Tetragonal SrAg2Ga2 from first principles

SrAg2Ga2 was built from YAg2Si2 (I4/mmm) by replacing Si by Ga, then replacing Y by Sr.

Method
Our DFT code relaxed the cell in r2SCAN, with our DFT code's soft PAW datasets, plane waves to 500 eV, Gaussian smearing of 0.1 eV. A copy was also relaxed with the hybrid HSE06 (our DFT code), PBEsol (our DFT code) and the machine-learned potential PET-MAD-S 1.6.

Computing times, on virtual CPUs of a shared AMD EPYC server
Method | k-points | One run
r2SCAN (our DFT code) | 9×9×9 | 46 s on 1 CPU
r2SCAN (VASP) | 9×9×9 | not given
PBEsol (our DFT code) | 9×9×9 | 36 s on 1 CPU
revTPSS (VASP) | 9×9×9 | not given
mBEEF (VASP) | 9×9×9 | not given
HSE06 (our DFT code) | 7×7×7 | 34 s on 4 CPUs
HSE12s (our DFT code) | 7×7×7 | 45 s on 4 CPUs
PET-MAD-S 1.6 | n/a | under 1 s on 1 CPU
One run is the wall time to compute the 5-atom cell from scratch, at fixed geometry with those k-points, plus any analysis of its bands, orbitals and charges, which differs between methods.

HSE06 tends to make a metal's bands too wide and its moments too large, so a GGA is often nearer to measurement. The density of states is a broadened average over interpolated bands, and can be 20% or more from the value at the Fermi level itself.

Properties
Property | r2SCAN | HSE06 | PBEsol | PET-MAD-S 1.6
Formation energy (eV/atom) | −0.339 | −0.314 | −0.338 | −0.369
Volume per atom (Å³) | 21.88 | 22.40 | 21.25 | 21.58
Bulk modulus (GPa) | n/a | 56 | 64 | 61
Density of states at E_F (states/eV per atom) | 0.44 | 0.32 | 0.51 | n/a
Shear modulus (GPa) | n/a | n/a | 19 | 24
Debye temperature from elasticity (K) | n/a | n/a | 199 | 225
Highest phonon at Γ (cm⁻¹) | 195 | 192 | 198 | 198

It has no band gap in r2SCAN. It has none in HSE06 or HSE12s either.

Stability
At 0 K, r2SCAN finds no imaginary vibration at the zone centre.

Structure
{"space_group": "I4/mmm (No. 139)", "abc_angstrom": [4.666, 4.666, 10.047], "angles": [90, 90, 90], "sites": [["Ga", "4e", 0, 0, 0.3753], ["Sr", "2a", 0, 0, 0], ["Ag", "4d", 0, 0.5, 0.25]]}